Relaxed structures: CaPd2As2

The outermost plane of As on both faces of a (100) film of CaPd2As2 was replaced by Si, P or Ge. The film has 20 atoms in its cell. They relaxed, at the in-plane lattice that an earlier step gave it.

A (100) film of CaPd2As2, about 9 Å thick (on the ordered crystal's own axes), relaxed in PBEsol (VASP):
20
Lattice="10.1347 0 0 0 4.2878 0 0 0 19.4254" pbc="T T F"
As 1.247 2.144 6.257
As 8.888 2.144 6.257
Pd 2.282 0 6.721
Pd 7.853 0 6.721
Ca 5.067 2.144 6.834
Pd 2.506 2.144 8.49
Pd 7.629 2.144 8.49
Ca 0 0 8.638
As 3.78 0 8.684
As 6.355 0 8.684
As 1.288 2.144 10.741
As 8.847 2.144 10.741
Ca 5.067 2.144 10.788
Pd 2.561 0 10.936
Pd 7.573 0 10.936
Ca 0 0 12.592
Pd 2.786 2.144 12.704
Pd 7.349 2.144 12.704
As 3.821 0 13.169
As 6.314 0 13.169

A (100) film of CaPd2As2, about 9 Å thick (on the ordered crystal's own axes), with Si for the outermost As, relaxed in PBEsol (VASP):
20
Lattice="10.1347 0 0 0 4.2878 0 0 0 19.9333" pbc="T T F"
Si 1.207 2.144 6.68
Si 8.928 2.144 6.68
Pd 2.242 0 6.966
Pd 7.892 0 6.966
Ca 5.067 2.144 7.095
Pd 2.43 2.144 8.781
Pd 7.705 2.144 8.781
Ca 0 0 8.93
As 3.782 0 8.897
As 6.353 0 8.897
As 1.285 2.144 11.036
Ca 5.067 2.144 11.003
As 8.849 2.144 11.036
Pd 2.637 0 11.153
Pd 7.497 0 11.153
Ca 0 0 12.838
Pd 2.825 2.144 12.967
Pd 7.31 2.144 12.967
Si 3.861 0 13.253
Si 6.274 0 13.253

A (100) film of CaPd2As2, about 9 Å thick (on the ordered crystal's own axes), with P for the outermost As, relaxed in PBEsol (VASP):
20
Lattice="10.1347 0 0 0 4.2878 0 0 0 19.9333" pbc="T T F"
P 1.091 2.144 6.769
P 9.044 2.144 6.769
Pd 2.062 0 7.019
Pd 8.073 0 7.019
Ca 5.067 2.144 7.123
As 3.77 0 8.845
As 6.365 0 8.845
Pd 2.443 2.144 8.77
Pd 7.692 2.144 8.77
Ca 0 0 9.036
Ca 5.067 2.144 10.897
As 1.297 2.144 11.089
As 8.837 2.144 11.089
Pd 2.625 0 11.163
Pd 7.51 0 11.163
Ca 0 0 12.811
Pd 3.006 2.144 12.914
Pd 7.129 2.144 12.914
P 3.977 0 13.164
P 6.158 0 13.164

A (100) film of CaPd2As2, about 9 Å thick (on the ordered crystal's own axes), with Ge for the outermost As, relaxed in PBEsol (VASP):
20
Lattice="10.1347 0 0 0 4.2878 0 0 0 19.9333" pbc="T T F"
Ge 1.28 2.144 6.514
Ge 8.855 2.144 6.514
Pd 2.371 0 6.95
Pd 7.763 0 6.95
Ca 5.067 2.144 7.057
Pd 2.458 2.144 8.781
Pd 7.677 2.144 8.781
Ca 0 0 8.863
As 3.79 0 8.945
As 6.345 0 8.945
As 1.277 2.144 10.988
As 8.858 2.144 10.988
Ca 5.067 2.144 11.071
Pd 2.609 0 11.152
Pd 7.525 0 11.152
Ca 0 0 12.876
Pd 2.696 2.144 12.984
Pd 7.439 2.144 12.984
Ge 3.787 0 13.419
Ge 6.347 0 13.419
